Relaxed structures: Ag2ClBr

Films of Ag2ClBr with (010) faces were cut to different thicknesses. Each has the bulk's composition, and bare surfaces. Indices refer to the conventional cell of the ordered crystal (Fmm2). On the tetragonal axes of the simpler crystal in which Cl and Br aren't told apart, (010) is of the type {110}. The in-plane lattice was held at the bulk's, and all atoms relaxed.

The (010) surface of Ag2ClBr (Fmm2), 5.9 Å film, relaxed in HSE06 (VASP):
8
Lattice="6.8956 -0.1529 0 -3.0153 6.2033 0 0 0 17.0027" pbc="T T F"
Br 1.498 2.336 6.367
Ag 0.173 0.27 7.07
Cl 4.826 0.019 8.501
Ag 3.24 2.125 8.501
Ag 0.58 3.831 8.501
Cl -1.996 4.394 8.501
Ag 0.173 0.27 9.933
Br 1.498 2.336 10.636

The (010) surface of Ag2ClBr (Fmm2), 5.9 Å film, relaxed in PBEsol (Quantum ESPRESSO):
8
Lattice="6.6765 -0.0012 0 -2.786 6.0674 0 0 0 17.0027" pbc="T T F"
Br 1.486 2.318 6.34
Ag 0.205 0.319 7.144
Cl 4.634 0.096 8.501
Ag 3.141 2.219 8.501
Ag 0.706 3.78 8.501
Cl -1.846 4.252 8.501
Ag 0.205 0.319 9.859
Br 1.486 2.318 10.663

The (010) surface of Ag2ClBr (Fmm2), 5.9 Å film, relaxed in r2SCAN (VASP):
8
Lattice="6.7701 0.0062 0 -2.8183 6.1556 0 0 0 17.0027" pbc="T T F"
Br 1.507 2.35 6.312
Ag 0.207 0.323 7.121
Cl 4.701 0.104 8.501
Ag 3.19 2.259 8.501
Ag 0.723 3.842 8.501
Cl -1.867 4.316 8.501
Ag 0.207 0.323 9.881
Br 1.507 2.35 10.691

The (010) surface of Ag2ClBr (Fmm2), 17.7 Å film, relaxed in HSE06 (VASP):
24
Lattice="6.8956 -0.1529 0 -3.0153 6.2033 0 0 0 28.8235" pbc="T T F"
Br 1.565 2.44 5.989
Ag 0.33 0.515 7.121
Ag 3.384 2.26 7.984
Ag 0.643 4.019 7.984
Cl 4.869 0.132 8.232
Cl -1.911 4.48 8.232
Ag 3.871 6.036 10.042
Br 1.448 2.258 10.077
Br 3.332 5.195 12.482
Ag 1.86 2.901 12.626
Ag 5.47 0.781 14.412
Cl 2.932 1.22 14.412
Cl -0.114 3.173 14.412
Ag -1.572 5.297 14.412
Ag 1.86 2.901 16.197
Br 3.332 5.195 16.341
Br 1.448 2.258 18.746
Ag 3.871 6.036 18.781
Cl 4.869 0.132 20.592
Cl -1.911 4.48 20.592
Ag 3.384 2.26 20.839
Ag 0.643 4.019 20.839
Ag 0.33 0.515 21.702
Br 1.565 2.44 22.834

The (010) surface of Ag2ClBr (Fmm2), 17.7 Å film, relaxed in PBEsol (Quantum ESPRESSO):
24
Lattice="6.6765 -0.0012 0 -2.786 6.0674 0 0 0 28.8235" pbc="T T F"
Br 1.536 2.396 6.191
Ag 0.368 0.574 7.455
Ag 3.27 2.403 8.222
Ag 0.82 3.974 8.222
Cl 4.657 0.235 8.412
Cl -1.729 4.33 8.412
Ag 0.006 0.01 10.152
Br 1.426 2.224 10.32
Br 3.286 5.124 12.479
Ag 1.865 2.908 12.82
Ag 5.527 0.886 14.412
Cl 2.97 1.171 14.412
Cl -0.175 3.188 14.412
Ag -1.5 5.393 14.412
Ag 1.865 2.908 16.003
Br 3.286 5.124 16.344
Br 1.426 2.224 18.503
Ag 0.006 0.01 18.671
Cl 4.657 0.235 20.411
Cl -1.729 4.33 20.411
Ag 3.27 2.403 20.602
Ag 0.82 3.974 20.602
Ag 0.368 0.574 21.368
Br 1.536 2.396 22.633

The (010) surface of Ag2ClBr (Fmm2), 17.7 Å film, relaxed in r2SCAN (VASP):
24
Lattice="6.7701 0.0062 0 -2.8183 6.1556 0 0 0 28.8235" pbc="T T F"
Br 1.566 2.441 6.045
Ag 0.38 0.593 7.326
Ag 3.33 2.457 8.096
Ag 0.845 4.051 8.096
Cl 4.731 0.254 8.31
Cl -1.742 4.406 8.31
Ag 0.003 0.004 10.079
Br 1.448 2.258 10.227
Br 3.333 5.197 12.44
Ag 1.88 2.931 12.767
Ag 5.588 0.888 14.412
Cl 2.992 1.187 14.412
Cl -0.169 3.214 14.412
Ag -1.524 5.449 14.412
Ag 1.88 2.931 16.057
Br 3.333 5.197 16.383
Br 1.448 2.258 18.597
Ag 0.003 0.004 18.744
Cl 4.731 0.254 20.514
Cl -1.742 4.406 20.514
Ag 3.33 2.457 20.727
Ag 0.845 4.051 20.727
Ag 0.38 0.593 21.497
Br 1.566 2.441 22.779
